Relaxed structures: GeS

The crystal structure of GeS was changed from Pnma to rocksalt or zinc blende. The composition was held, and the atoms and the lattice relaxed within each structure's symmetry.

GeS (Pnma), relaxed in optB88-vdW (CP2K):
{"group": "Pnma", "cell": {"a": 10.777, "b": 3.713, "c": 4.416}, "sites": [["Ge", "4c", 0.1242, 0.25, 0.141], ["S", "4c", 0.1507, 0.75, 0.5094]]}

GeS (Fm-3m), relaxed in rev-vdW-DF2 (VASP):
{"group": "Fm-3m", "cell": {"a": 5.411}, "sites": [["Ge", "4a", 0, 0, 0], ["S", "4b", 0, 0, 0.5]]}

GeS (Fm-3m), relaxed in optB88-vdW (CP2K):
{"group": "Fm-3m", "cell": {"a": 5.498}, "sites": [["Ge", "4a", 0, 0, 0], ["S", "4b", 0, 0, 0.5]]}

GeS (F-43m), unstable to distortion according to a learned potential, relaxed in rev-vdW-DF2 (VASP):
{"group": "F-43m", "cell": {"a": 6.062}, "sites": [["Ge", "4a", 0, 0, 0], ["S", "4d", 0.25, 0.25, 0.75]]}

GeS (F-43m), unstable to distortion according to a learned potential, relaxed in optB88-vdW (CP2K):
{"group": "F-43m", "cell": {"a": 6.12}, "sites": [["Ge", "4a", 0, 0, 0], ["S", "4d", 0.25, 0.25, 0.75]]}
